Relaxed structures: Sr2CaTi3O9

A uniaxial stress strained Sr2CaTi3O9 along [010]. Positive strain is tensile. Indices refer to the conventional cell of the ordered crystal (Cmmm). On the cubic axes of the simpler crystal in which Ca and Sr aren't told apart, [010] is of the type <110>. The atoms and the rest of the lattice relaxed, so that the only stress is the imposed one.

Sr2CaTi3O9 (Cmmm), -2% uniaxial strain along [010], relaxed in LDA (GPAW):
{"group": "Cmmm", "cell": {"a": 5.476, "b": 15.976, "c": 3.86}, "sites": [["Ca", "2d", 0, 0, 0.5], ["O", "2c", 0, 0.5, 0.5], ["O", "4e", 0.25, 0.25, 0], ["O", "4j", 0, 0.1635, 0.5], ["O", "8p", 0.2483, 0.0823, 0], ["Sr", "4j", 0, 0.3336, 0.5], ["Ti", "2b", 0, 0.5, 0], ["Ti", "4i", 0, 0.1655, 0]]}

Sr2CaTi3O9 (Cmmm), -1% uniaxial strain along [010], relaxed in LDA (GPAW):
{"group": "Cmmm", "cell": {"a": 5.457, "b": 16.139, "c": 3.852}, "sites": [["Ca", "2d", 0, 0, 0.5], ["O", "2c", 0, 0.5, 0.5], ["O", "4e", 0.25, 0.25, 0], ["O", "4j", 0, 0.1638, 0.5], ["O", "8p", 0.2482, 0.0823, 0], ["Sr", "4j", 0, 0.3337, 0.5], ["Ti", "2b", 0, 0.5, 0], ["Ti", "4i", 0, 0.1656, 0]]}

Sr2CaTi3O9 (Cmmm), +1% uniaxial strain along [010], relaxed in LDA (GPAW):
{"group": "Cmmm", "cell": {"a": 5.422, "b": 16.465, "c": 3.837}, "sites": [["Ca", "2d", 0, 0, 0.5], ["O", "2c", 0, 0.5, 0.5], ["O", "4e", 0.25, 0.25, 0], ["O", "4j", 0, 0.1644, 0.5], ["O", "8p", 0.248, 0.0823, 0], ["Sr", "4j", 0, 0.3338, 0.5], ["Ti", "2b", 0, 0.5, 0], ["Ti", "4i", 0, 0.1657, 0]]}

Sr2CaTi3O9 (Cmmm), +2% uniaxial strain along [010], relaxed in LDA (GPAW):
{"group": "Cmmm", "cell": {"a": 5.406, "b": 16.628, "c": 3.83}, "sites": [["Ca", "2d", 0, 0, 0.5], ["O", "2c", 0, 0.5, 0.5], ["O", "4e", 0.25, 0.25, 0], ["O", "4j", 0, 0.1647, 0.5], ["O", "8p", 0.2479, 0.0823, 0], ["Sr", "4j", 0, 0.3338, 0.5], ["Ti", "2b", 0, 0.5, 0], ["Ti", "4i", 0, 0.1658, 0]]}

Sr2CaTi3O9 (Cmmm), +2% uniaxial strain along [010], other dimensions held, relaxed in LDA (GPAW):
{"group": "Cmmm", "cell": {"a": 5.439, "b": 16.628, "c": 3.845}, "sites": [["Ca", "2d", 0, 0, 0.5], ["O", "2c", 0, 0.5, 0.5], ["O", "4e", 0.25, 0.25, 0], ["O", "4j", 0, 0.1647, 0.5], ["O", "8p", 0.248, 0.0823, 0], ["Sr", "4j", 0, 0.3337, 0.5], ["Ti", "2b", 0, 0.5, 0], ["Ti", "4i", 0, 0.1658, 0]]}
